Relaxed structures: In2Ga2AlAs5

Films of In2Ga2AlAs5 with (100) faces were cut to different thicknesses. Each has the bulk's composition, and bare surfaces. Indices refer to the conventional cell of the ordered crystal (I-4m2). The in-plane lattice was held at the bulk's, and all atoms relaxed.

In2Ga2AlAs5 (I-4m2), relaxed in HSE06:
{"group": "I-4m2", "cell": {"a": 4.133, "c": 29.317}, "sites": [["Al", "2a", 0, 0, 0], ["As", "2d", 0, 0.5, 0.75], ["As", "4f", 0, 0.5, 0.1559], ["As", "4f", 0, 0.5, 0.5464], ["Ga", "4e", 0, 0, 0.2027], ["In", "4e", 0, 0, 0.3988]]}

The (100) surface of In2Ga2AlAs5 (I-4m2), 4.1 Å film, relaxed in HSE06:
20
Lattice="4.1328 0 0 0 29.3169 0 0 0 15.0608" pbc="T T F"
As 0 27.793 6.028
As 0 4.275 6.101
As 0 10.013 6.329
As 0 15.737 6.352
As 0 21.711 6.445
In 2.066 26.659 7.09
In 2.066 3.13 7.151
Ga 2.066 8.997 7.217
Al 2.066 14.843 7.356
Ga 2.066 20.754 7.395
Al 0 0.185 7.705
Ga 0 6.095 7.666
Ga 0 23.656 7.844
In 0 17.789 7.91
In 0 12.001 7.971
As 2.066 7.053 8.616
As 2.066 1.079 8.708
As 2.066 24.671 8.732
As 2.066 13.135 9.033
As 2.066 18.934 8.96

The (100) surface of In2Ga2AlAs5 (I-4m2), 4.1 Å film, relaxed in PBEsol:
20
Lattice="4.1216 0 0 0 29.1789 0 0 0 15.0608" pbc="T T F"
As 0 27.725 6.004
As 0 4.179 6.158
As 0 15.618 6.235
As 0 10.001 6.359
As 0 21.602 6.463
In 2.061 26.591 7.077
Ga 2.061 8.988 7.246
In 2.061 3.069 7.255
Al 2.061 14.775 7.304
Ga 2.061 20.641 7.404
Ga 0 6.052 7.657
Al 0 0.186 7.757
In 0 17.658 7.806
Ga 0 23.577 7.814
In 0 12.001 7.983
As 2.061 7.013 8.598
As 2.061 24.59 8.701
As 2.061 1.029 8.826
As 2.061 18.769 8.902
As 2.061 13.135 9.057

The (100) surface of In2Ga2AlAs5 (I-4m2), 4.1 Å film, relaxed in r2SCAN:
20
Lattice="4.1269 0 0 0 29.2961 0 0 0 15.0608" pbc="T T F"
As 0 27.773 6.031
As 0 4.282 6.103
As 0 9.995 6.335
As 0 15.726 6.36
As 0 21.694 6.454
In 2.063 26.634 7.088
In 2.063 3.136 7.156
Ga 2.063 8.988 7.219
Al 2.063 14.833 7.357
Ga 2.063 20.741 7.396
Al 0 0.185 7.704
Ga 0 6.093 7.664
Ga 0 23.636 7.842
In 0 17.784 7.905
In 0 11.986 7.973
As 2.063 7.046 8.607
As 2.063 1.078 8.701
As 2.063 24.643 8.726
As 2.063 13.125 9.03
As 2.063 18.931 8.958

The (100) surface of In2Ga2AlAs5 (I-4m2), 6.2 Å film, relaxed in HSE06:
30
Lattice="4.1328 0 0 0 29.3169 0 0 0 17.1216" pbc="T T F"
As 0 10.116 6.211
As 0 15.994 6.204
As 0 4.645 6.28
As 0 21.975 6.327
As 0 28.012 6.296
In 2.066 3.199 6.833
In 2.066 26.574 6.848
Ga 2.066 8.951 6.883
Al 2.066 14.853 6.875
Ga 2.066 20.77 6.912
As 2.066 1.197 8.561
Ga 0 5.702 8.561
As 2.066 7.149 8.561
In 0 11.424 8.561
As 2.066 13.077 8.561
In 0 17.297 8.561
As 2.066 18.947 8.561
Ga 0 23.121 8.561
As 2.066 24.557 8.561
Al 0 29.091 8.561
Ga 2.066 8.951 10.239
Al 2.066 14.853 10.246
Ga 2.066 20.77 10.209
In 2.066 3.199 10.288
In 2.066 26.574 10.274
As 0 4.645 10.842
As 0 21.975 10.795
As 0 28.012 10.826
As 0 10.116 10.911
As 0 15.994 10.917

The (100) surface of In2Ga2AlAs5 (I-4m2), 6.2 Å film, relaxed in PBEsol:
30
Lattice="4.1216 0 0 0 29.1789 0 0 0 17.1216" pbc="T T F"
As 0 10.07 6.205
As 0 15.932 6.197
As 0 4.645 6.278
As 0 21.88 6.324
As 0 27.888 6.287
In 2.061 3.198 6.853
Ga 2.061 8.914 6.898
Al 2.061 14.789 6.893
Ga 2.061 20.68 6.928
In 2.061 26.453 6.87
As 2.061 1.183 8.561
Ga 0 5.66 8.561
As 2.061 7.107 8.561
In 0 11.338 8.561
As 2.061 12.995 8.561
In 0 17.195 8.561
As 2.061 18.851 8.561
Ga 0 22.986 8.561
As 2.061 24.421 8.561
Al 0 28.934 8.561
Ga 2.061 8.914 10.224
Al 2.061 14.789 10.229
Ga 2.061 20.68 10.193
In 2.061 3.198 10.269
In 2.061 26.453 10.252
As 0 4.645 10.844
As 0 21.88 10.798
As 0 27.888 10.835
As 0 10.07 10.917
As 0 15.932 10.925

The (100) surface of In2Ga2AlAs5 (I-4m2), 6.2 Å film, relaxed in r2SCAN:
30
Lattice="4.1269 0 0 0 29.2961 0 0 0 17.1216" pbc="T T F"
As 0 10.101 6.209
As 0 15.975 6.204
As 0 4.661 6.283
As 0 21.955 6.33
As 0 27.994 6.299
In 2.063 3.209 6.833
In 2.063 26.551 6.849
Ga 2.063 8.945 6.882
Al 2.063 14.836 6.869
Ga 2.063 20.755 6.914
As 2.063 1.201 8.561
Ga 0 5.707 8.561
As 2.063 7.152 8.561
In 0 11.407 8.561
As 2.063 13.068 8.561
In 0 17.281 8.561
As 2.063 18.939 8.561
Ga 0 23.094 8.561
As 2.063 24.526 8.561
Al 0 29.076 8.561
Ga 2.063 8.945 10.239
Ga 2.063 20.755 10.207
In 2.063 3.209 10.289
Al 2.063 14.836 10.253
In 2.063 26.551 10.273
As 0 4.661 10.838
As 0 21.955 10.791
As 0 27.994 10.822
As 0 10.101 10.912
As 0 15.975 10.918

The (100) surface of In2Ga2AlAs5 (I-4m2), 8.2 Å film, relaxed in HSE06:
40
Lattice="4.1328 0 0 0 29.3169 0 0 0 19.1824" pbc="T T F"
As 0 27.998 6.033
As 0 4.794 6.234
As 0 21.833 6.245
As 0 15.9 6.336
As 0 10.188 6.362
In 2.066 26.637 6.764
In 2.066 3.38 6.882
Ga 2.066 20.728 7.008
Ga 2.066 9.066 7.118
Al 2.066 14.856 7.164
Al 0 29.194 8.181
Ga 0 23.207 8.301
As 2.066 1.257 8.381
As 2.066 24.606 8.386
Ga 0 5.853 8.463
In 0 17.381 8.535
In 0 11.549 8.636
As 2.066 7.245 8.733
As 2.066 18.997 8.709
As 2.066 13.16 8.901
As 0 27.819 10.281
As 0 21.903 10.449
As 0 4.338 10.474
In 2.066 26.207 10.547
In 2.066 2.723 10.648
Ga 2.066 20.511 10.72
As 0 9.947 10.796
As 0 15.915 10.801
Ga 2.066 8.549 10.881
Al 2.066 14.536 11.002
Al 0 0.198 12.019
Ga 0 23.725 12.064
Ga 0 6.069 12.175
In 0 18.039 12.301
In 0 11.978 12.418
As 2.066 1.241 12.847
As 2.066 24.846 12.821
As 2.066 7.175 12.937
As 2.066 19.452 12.948
As 2.066 13.339 13.15

The (100) surface of In2Ga2AlAs5 (I-4m2), 8.2 Å film, relaxed in PBEsol:
40
Lattice="4.1216 0 0 0 29.1789 0 0 0 19.1824" pbc="T T F"
As 0 27.856 6.007
As 0 4.795 6.234
As 0 21.721 6.248
As 0 15.84 6.347
As 0 10.157 6.371
In 2.061 26.51 6.782
In 2.061 3.385 6.908
Ga 2.061 20.629 7.032
Ga 2.061 9.045 7.143
Al 2.061 14.801 7.2
Al 0 29.042 8.156
Ga 0 23.08 8.302
As 2.061 1.24 8.367
As 2.061 24.469 8.383
Ga 0 5.83 8.463
In 0 17.289 8.559
As 2.061 7.212 8.738
In 0 11.483 8.657
As 2.061 18.904 8.73
As 2.061 13.091 8.927
As 0 27.681 10.255
As 0 21.801 10.445
As 0 4.314 10.453
In 2.061 26.073 10.525
In 2.061 2.699 10.623
Ga 2.061 20.42 10.72
As 0 9.879 10.799
As 0 15.829 10.815
Ga 2.061 8.49 10.881
Al 2.061 14.452 11.026
Al 0 0.211 11.982
Ga 0 23.635 12.039
Ga 0 6.04 12.15
In 0 17.975 12.274
In 0 11.921 12.4
As 2.061 1.251 12.836
As 2.061 24.747 12.812
As 2.061 7.131 12.935
As 2.061 19.384 12.948
As 2.061 13.266 13.176

The (100) surface of In2Ga2AlAs5 (I-4m2), 8.2 Å film, relaxed in r2SCAN:
40
Lattice="4.1269 0 0 0 29.2961 0 0 0 19.1824" pbc="T T F"
As 0 27.975 6.028
As 0 4.813 6.239
As 0 15.886 6.348
As 0 21.81 6.256
As 0 10.179 6.372
In 2.063 26.608 6.753
In 2.063 3.391 6.877
Ga 2.063 20.709 7.012
Ga 2.063 9.062 7.122
Al 2.063 14.841 7.164
Al 0 29.173 8.173
Ga 0 23.182 8.305
As 2.063 1.256 8.364
As 2.063 24.575 8.376
Ga 0 5.857 8.466
In 0 17.367 8.548
In 0 11.536 8.65
As 2.063 7.244 8.73
As 2.063 18.989 8.713
As 2.063 13.154 8.906
As 0 27.803 10.276
As 0 4.341 10.469
As 0 21.892 10.452
In 2.063 26.184 10.532
In 2.063 2.719 10.634
Ga 2.063 20.505 10.716
As 0 9.927 10.807
As 0 15.904 10.819
Ga 2.063 8.534 10.878
Al 2.063 14.525 11.01
Al 0 0.193 12.018
Ga 0 23.71 12.061
Ga 0 6.061 12.17
In 0 18.039 12.305
In 0 11.96 12.429
As 2.063 1.238 12.835
As 2.063 24.827 12.811
As 2.063 7.162 12.927
As 2.063 19.461 12.943
As 2.063 13.327 13.154
